Relaxed structures: CaBi2SnO6

Biaxial strain was applied to CaBi2SnO6 in the (0001) plane. Positive strain is tensile. Indices refer to the conventional cell of the ordered crystal (R-3). The atoms and the rest of the lattice relaxed, so that the only stress is the imposed one.

CaBi2SnO6 (R-3), -1.5% biaxial strain in the (0001) plane, relaxed in PBE (GPAW):
{"group": "R-3", "cell": {"a": 6.008, "c": 14.607}, "sites": [["Bi", "6c", 0, 0, 0.2123], ["Ca", "3b", 0, 0, 0.5], ["O", "18f", 0.0423, 0.7605, 0.0941], ["Sn", "3a", 0, 0, 0]]}

CaBi2SnO6 (R-3), -0.75% biaxial strain in the (0001) plane, relaxed in PBE (GPAW):
{"group": "R-3", "cell": {"a": 6.053, "c": 14.552}, "sites": [["Bi", "6c", 0, 0, 0.212], ["Ca", "3b", 0, 0, 0.5], ["O", "18f", 0.0419, 0.7616, 0.0946], ["Sn", "3a", 0, 0, 0]]}

CaBi2SnO6 (R-3), +0.75% biaxial strain in the (0001) plane, relaxed in PBE (GPAW):
{"group": "R-3", "cell": {"a": 6.145, "c": 14.461}, "sites": [["Bi", "6c", 0, 0, 0.2112], ["Ca", "3b", 0, 0, 0.5], ["O", "18f", 0.0415, 0.7642, 0.0955], ["Sn", "3a", 0, 0, 0]]}

CaBi2SnO6 (R-3), +1.5% biaxial strain in the (0001) plane, relaxed in PBE (GPAW):
{"group": "R-3", "cell": {"a": 6.19, "c": 14.424}, "sites": [["Bi", "6c", 0, 0, 0.2107], ["Ca", "3b", 0, 0, 0.5], ["O", "18f", 0.0416, 0.7656, 0.0959], ["Sn", "3a", 0, 0, 0]]}

CaBi2SnO6 (R-3), +1.5% biaxial strain in the (0001) plane, other dimensions held, relaxed in PBE (GPAW):
{"group": "R-3", "cell": {"a": 6.19, "c": 14.503}, "sites": [["Bi", "6c", 0, 0, 0.2099], ["Ca", "3b", 0, 0, 0.5], ["O", "18f", 0.0419, 0.766, 0.0958], ["Sn", "3a", 0, 0, 0]]}
